Relaxed structures: LiMnBi

In LiMnBi, every Li atom was replaced by Na or Ag. Each began in the structure of LiMnBi, and the atoms and the lattice relaxed within its symmetry.

LiMnBi (P4/nmm), spin-polarized, relaxed in PBEsol:
{"group": "P4/nmm", "origin": 2, "cell": {"a": 4.467, "c": 6.746}, "sites": [["Bi", "2c", 0.25, 0.25, 0.74], ["Li", "2a", 0.25, 0.75, 0], ["Mn", "2b", 0.25, 0.75, 0.5]]}

NaMnBi (P4/nmm), spin-polarized, relaxed in PBEsol:
{"group": "P4/nmm", "origin": 2, "cell": {"a": 4.67, "c": 7.313}, "sites": [["Bi", "2c", 0.25, 0.25, 0.7079], ["Mn", "2b", 0.25, 0.75, 0.5], ["Na", "2a", 0.25, 0.75, 0]]}
